Relaxed structures: InBiS2

In InBiS2, every Bi atom was replaced by P, As or La. Each began in the structure of InBiS2, and the atoms and the lattice relaxed within its symmetry.

InBiS2 (R-3m), unstable to distortion according to a learned potential, relaxed in AM05 (VASP):
{"group": "R-3m", "cell": {"a": 3.732, "c": 25.219}, "sites": [["Bi", "3a", 0, 0, 0], ["In", "3b", 0, 0, 0.5], ["S", "6c", 0, 0, 0.109]]}

InBiS2 (R-3m), unstable to distortion according to a learned potential, relaxed in OFR2 (VASP):
{"group": "R-3m", "cell": {"a": 3.723, "c": 25.251}, "sites": [["Bi", "3a", 0, 0, 0], ["In", "3b", 0, 0, 0.5], ["S", "6c", 0, 0, 0.1089]]}

InPS2 (R-3m), unstable to distortion according to a learned potential, relaxed in PBEsol (GPAW):
{"group": "R-3m", "cell": {"a": 3.642, "c": 23.014}, "sites": [["In", "3b", 0, 0, 0.5], ["P", "3a", 0, 0, 0], ["S", "6c", 0, 0, 0.1003]]}

InPS2 (R-3m), unstable to distortion according to a learned potential, relaxed in AM05 (VASP):
{"group": "R-3m", "cell": {"a": 3.666, "c": 22.974}, "sites": [["In", "3b", 0, 0, 0.5], ["P", "3a", 0, 0, 0], ["S", "6c", 0, 0, 0.1003]]}

InPS2 (R-3m), unstable to distortion according to a learned potential, relaxed in OFR2 (VASP):
{"group": "R-3m", "cell": {"a": 3.663, "c": 23.093}, "sites": [["In", "3b", 0, 0, 0.5], ["P", "3a", 0, 0, 0], ["S", "6c", 0, 0, 0.1011]]}

InAsS2 (R-3m), unstable to distortion according to a learned potential, relaxed in PBEsol (GPAW):
{"group": "R-3m", "cell": {"a": 3.649, "c": 23.699}, "sites": [["As", "3a", 0, 0, 0], ["In", "3b", 0, 0, 0.5], ["S", "6c", 0, 0, 0.1033]]}

InAsS2 (R-3m), unstable to distortion according to a learned potential, relaxed in AM05 (VASP):
{"group": "R-3m", "cell": {"a": 3.67, "c": 23.68}, "sites": [["As", "3a", 0, 0, 0], ["In", "3b", 0, 0, 0.5], ["S", "6c", 0, 0, 0.1035]]}

InAsS2 (R-3m), unstable to distortion according to a learned potential, relaxed in OFR2 (VASP):
{"group": "R-3m", "cell": {"a": 3.666, "c": 23.743}, "sites": [["As", "3a", 0, 0, 0], ["In", "3b", 0, 0, 0.5], ["S", "6c", 0, 0, 0.1037]]}

InLaS2 (R-3m), unstable to distortion according to a learned potential, relaxed in r2SCAN (VASP):
{"group": "R-3m", "cell": {"a": 3.866, "c": 25.551}, "sites": [["In", "3b", 0, 0, 0.5], ["La", "3a", 0, 0, 0], ["S", "6c", 0, 0, 0.1107]]}

InLaS2 (R-3m), unstable to distortion according to a learned potential, relaxed in PBEsol (GPAW):
{"group": "R-3m", "cell": {"a": 3.822, "c": 25.315}, "sites": [["In", "3b", 0, 0, 0.5], ["La", "3a", 0, 0, 0], ["S", "6c", 0, 0, 0.1101]]}

InLaS2 (R-3m), unstable to distortion according to a learned potential, relaxed in AM05 (VASP):
{"group": "R-3m", "cell": {"a": 3.841, "c": 25.31}, "sites": [["In", "3b", 0, 0, 0.5], ["La", "3a", 0, 0, 0], ["S", "6c", 0, 0, 0.1102]]}

InLaS2 (R-3m), unstable to distortion according to a learned potential, relaxed in OFR2 (VASP):
{"group": "R-3m", "cell": {"a": 3.836, "c": 25.382}, "sites": [["In", "3b", 0, 0, 0.5], ["La", "3a", 0, 0, 0], ["S", "6c", 0, 0, 0.1103]]}
